Computed properties of WMoGeSi (P3m1)

This crystal was built from WMoCSi (P3m1; itself made from MoC by substitution) by replacing C by Ge.

Method
Structure relaxed by PBEsol in our DFT code. Relaxed separately: PBE+SOC (VASP).

Computing times, on virtual CPUs of a shared Intel Xeon (Granite Rapids) server
Method | k-points | One run
PBEsol (our DFT code) | 14×14×5 | 32 s on 1 CPU
PBE+SOC (VASP) | 14×14×5 | not given
r2SCAN (our DFT code) | 14×14×5 | 74 s on 1 CPU
One run is the wall time to compute the 4-atom cell from scratch, at fixed geometry with those k-points, plus any analysis of its bands, orbitals and charges, which differs between methods.

The plasma energy is the unscreened one, from the bands' slopes on the Fermi surface, which was sampled on a fine grid of its own, and not on the k-mesh. It is not the plasmon's energy, which is shifted by transitions between bands. Among metals that have been measured, Drude fits to optical data mostly come within 10% of such values for simple and noble metals. They are up to about 40% lower for transition metals and their compounds, and lower still for strongly correlated ones. The mean over directions is a root mean square. Spin-orbit coupling can matter with W: in tests on metals with 5d elements, it lowered the plasma energy by 5% typically and 17% at most. The resistivity is only the part that phonons cause in a perfect, ordered crystal, by the Boltzmann equation with harmonic phonons and no thermal expansion. In tests, half of 39 compounds measured 1.2 to 2 times PBEsol's, in part from their defects. A third measured more, carbides often several times as much, and a few somewhat less. Spin-orbit coupling is left out, and can matter with W: in tests with Ta, W, Re, Ir and Pt, leaving it out put the resistivity 4 to 36% low. The mean over directions is the inverse of the mean conductivity, and is near a polycrystal's value.

Structure
The crystal is trigonal, P3m1 (No. 156), with a = 3.130 Å, c = 7.104 Å. Its sites are Ge 1b (1/3, 2/3, 0.253); Si 1b (1/3, 2/3, 0.748); Mo 1a (0, 0, 0.508); W 1a (0, 0, 0.992).

Stability
At 0 K, PBEsol finds no imaginary vibration in a supercell of 72 atoms.

Properties
Method | Formation energy (eV/atom) | Volume per atom (Å³) | Resistivity from phonons at 300 K (mean over directions), in μΩ cm | Drude plasma energy (mean over directions), in eV
PBEsol | −0.123 | 15.07 | 16.5 | 3.60
PBE+SOC | −0.045 | 15.50 | n/a | n/a

It has no band gap in PBEsol, and the states at the Fermi level are mainly Mo d and W d.